Relaxed structures: Zr6Ge2N

Superlattices of Zr6Ge2N and Hf6Ge2N were built with (0001) interfaces. Each has n planes of Zr and then n of Hf, and n was varied. Each stands free: its atoms and lattice relaxed, so the two kinds of layer share one in-plane lattice. The two pure crystals are given unstrained, in the same structure.

Hf3Zr3Ge2N (P31m), 1 + 1 superlattice, relaxed in PBEsol:
{"group": "P31m", "cell": {"a": 6.151, "c": 5.358}, "sites": [["Ge", "2b", "1/3", "2/3", 0.9988], ["Hf", "3c", 0, 0.294, 0.7339], ["N", "1a", 0, 0, 0.9938], ["Zr", "3c", 0, 0.7024, 0.269]]}

Hf3Zr3Ge2N (P31m), 1 + 1 superlattice, relaxed in HSE06:
{"group": "P31m", "cell": {"a": 6.2, "c": 5.421}, "sites": [["Ge", "2b", "1/3", "2/3", 0.0002], ["Hf", "3c", 0, 0.2953, 0.7346], ["N", "1a", 0, 0, 0.994], ["Zr", "3c", 0, 0.7011, 0.2673]]}

Hf3Zr3Ge2N (P-31m), 2 + 2 superlattice, relaxed in PBEsol:
{"group": "P-31m", "cell": {"a": 6.15, "c": 10.708}, "sites": [["Ge", "4h", "1/3", "2/3", 0.2479], ["Hf", "6k", 0, 0.2945, 0.1153], ["N", "2e", 0, 0, 0.2451], ["Zr", "6k", 0, 0.2973, 0.6169]]}

Hf3Zr3Ge2N (P-31m), 2 + 2 superlattice, relaxed in HSE06:
{"group": "P-31m", "cell": {"a": 6.199, "c": 10.838}, "sites": [["Ge", "4h", "1/3", "2/3", 0.248], ["Hf", "6k", 0, 0.295, 0.1168], ["N", "2e", 0, 0, 0.2451], ["Zr", "6k", 0, 0.2995, 0.6166]]}

Hf6Ge2N (P-31m), relaxed in PBEsol:
{"group": "P-31m", "cell": {"a": 6.103, "c": 5.338}, "sites": [["Ge", "2c", "1/3", "2/3", 0], ["Hf", "6k", 0, 0.2969, 0.27], ["N", "1a", 0, 0, 0]]}

Hf6Ge2N (P-31m), relaxed in HSE06:
{"group": "P-31m", "cell": {"a": 6.161, "c": 5.406}, "sites": [["Ge", "2c", "1/3", "2/3", 0], ["Hf", "6k", 0, 0.2981, 0.2684], ["N", "1a", 0, 0, 0]]}
